Crystal record: Li2ZnBrCl3 (Cm)

This crystal was modelled from Li2HgBr4 (P-42m) by replacing Hg by Zn, then replacing 75% of the Br by Cl in an ordered pattern.

Method
The DFT code relaxed the cell in r2SCAN, with the DFT code's soft PAW datasets, plane waves to 500 eV, Gaussian smearing of 0.02 eV. That geometry also served for the hybrid HSE06 and the hybrid DD-r2SCANH+SOC. A copy was also relaxed with PBEsol.

Computing times, on virtual CPUs of a shared AMD EPYC server
Method | k-points | One run
r2SCAN | 5×5×5 | 55 s on 1 CPU
PBEsol | 5×5×5 | 30 s on 1 CPU
HSE06 | 3×3×3 | 44 s on 1 CPU
DD-r2SCANH+SOC | 3×3×3 | 4.2 min on 2 CPUs
One run is the wall time to compute the 7-atom cell from scratch, at fixed geometry with those k-points, plus any analysis of its bands, orbitals and charges, which differs between methods. One run of DD-r2SCANH+SOC leaves out the run for its permittivity.

The formation energy's elemental references include the Br2 molecule. DD-r2SCANH is a dielectric-dependent global hybrid on r2SCAN, whose share of exact exchange is 1/ε∞. By the cell's electronic permittivity in r2SCAN, 1/ε∞ is 37.5%.

Properties
Property | Method and value
Band gap (eV) | r2SCAN gives 4.77, HSE06 gives 5.55, PBEsol gives 4.09, DD-r2SCANH+SOC gives 7.49
Formation energy (eV/atom) | r2SCAN gives −1.712, PBEsol gives −1.522
Volume per atom (Å³) | r2SCAN gives 23.89, PBEsol gives 23.52
Mean static permittivity | r2SCAN gives 4.8, PBEsol gives 5.0
Bulk modulus (GPa) | PBEsol gives 16
Harmonic-mean electron mass (m_e) | r2SCAN gives 0.432, PBEsol gives 0.415
Mean electronic permittivity | r2SCAN gives 2.67, PBEsol gives 2.85
Shear modulus (GPa) | PBEsol gives 7
Debye temperature from elasticity (K) | PBEsol gives 186

In r2SCAN the gap is nearly direct; the valence edge is mainly Br p and Cl p; the conduction edge is mainly Zn s and Li s.

Stability
At 0 K, r2SCAN finds no imaginary vibration at the zone centre.

Structure
Monoclinic, Cm (No. 8), with a = 7.876 Å, b = 8.043 Å, c = 5.281 Å, β = 90.9°
Li 4b (0.248, 0.240, 0.993)
Cl 4b (0.495, 0.235, 0.746), 2a (0.258, 0, 0.256)
Br 2a (0.757, 0, 0.265)
Zn 2a (0.499, 0, 0.502)

Li has 1 Br at 2.53 and 3 Cl at 2.37 to 2.38 Å; Zn has 1 Br at 2.40 and 3 Cl at 2.29 Å.